Relaxed structures: Cu3AuZn

In Cu3AuZn, every Au atom was replaced by Ag, Pt or Hg. Each began in the structure of Cu3AuZn, and the atoms and the lattice relaxed within its symmetry.

Cu3AuZn (C2/c), relaxed in r2SCAN:
{"group": "C2/c", "cell": {"a": 4.555, "b": 13.315, "c": 4.579, "beta": 108.73}, "sites": [["Au", "4e", 0, 0.1494, 0.75], ["Cu", "4e", 0, 0.0488, 0.25], ["Cu", "4e", 0, 0.25, 0.25], ["Cu", "4e", 0, 0.4546, 0.25], ["Zn", "4e", 0, 0.3542, 0.75]]}

Cu3AuZn (C2/c), relaxed in HSE06:
{"group": "C2/c", "cell": {"a": 4.612, "b": 13.458, "c": 4.638, "beta": 109.06}, "sites": [["Au", "4e", 0, 0.149, 0.75], ["Cu", "4e", 0, 0.049, 0.25], ["Cu", "4e", 0, 0.2501, 0.25], ["Cu", "4e", 0, 0.4539, 0.25], ["Zn", "4e", 0, 0.3528, 0.75]]}

Cu3AgZn (C2/c), relaxed in PBEsol:
{"group": "C2/c", "cell": {"a": 4.525, "b": 13.213, "c": 4.536, "beta": 108.69}, "sites": [["Ag", "4e", 0, 0.15, 0.75], ["Cu", "4e", 0, 0.0487, 0.25], ["Cu", "4e", 0, 0.2503, 0.25], ["Cu", "4e", 0, 0.4544, 0.25], ["Zn", "4e", 0, 0.3547, 0.75]]}

Cu3AgZn (C2/c), relaxed in HSE06:
{"group": "C2/c", "cell": {"a": 4.605, "b": 13.489, "c": 4.619, "beta": 108.48}, "sites": [["Ag", "4e", 0, 0.15, 0.75], ["Cu", "4e", 0, 0.0487, 0.25], ["Cu", "4e", 0, 0.2504, 0.25], ["Cu", "4e", 0, 0.4544, 0.25], ["Zn", "4e", 0, 0.3547, 0.75]]}

Cu3PtZn (C2/c), relaxed in PBEsol:
{"group": "C2/c", "cell": {"a": 4.517, "b": 13.055, "c": 4.53, "beta": 110.28}, "sites": [["Cu", "4e", 0, 0.0486, 0.25], ["Cu", "4e", 0, 0.25, 0.25], ["Cu", "4e", 0, 0.4532, 0.25], ["Pt", "4e", 0, 0.1489, 0.75], ["Zn", "4e", 0, 0.3507, 0.75]]}

Cu3PtZn (C2/c), relaxed in HSE06:
{"group": "C2/c", "cell": {"a": 4.603, "b": 13.211, "c": 4.613, "beta": 111.17}, "sites": [["Cu", "4e", 0, 0.0486, 0.25], ["Cu", "4e", 0, 0.25, 0.25], ["Cu", "4e", 0, 0.4524, 0.25], ["Pt", "4e", 0, 0.149, 0.75], ["Zn", "4e", 0, 0.3492, 0.75]]}

Cu3HgZn (C2/c), relaxed in PBEsol:
{"group": "C2/c", "cell": {"a": 4.536, "b": 13.648, "c": 4.539, "beta": 105.45}, "sites": [["Cu", "4e", 0, 0.0482, 0.25], ["Cu", "4e", 0, 0.25, 0.25], ["Cu", "4e", 0, 0.4558, 0.25], ["Hg", "4e", 0, 0.1488, 0.75], ["Zn", "4e", 0, 0.3584, 0.75]]}

Cu3HgZn (C2/c), relaxed in HSE06:
{"group": "C2/c", "cell": {"a": 4.581, "b": 14.025, "c": 4.582, "beta": 103.92}, "sites": [["Cu", "4e", 0, 0.0478, 0.25], ["Cu", "4e", 0, 0.2499, 0.25], ["Cu", "4e", 0, 0.456, 0.25], ["Hg", "4e", 0, 0.1483, 0.75], ["Zn", "4e", 0, 0.3577, 0.75]]}
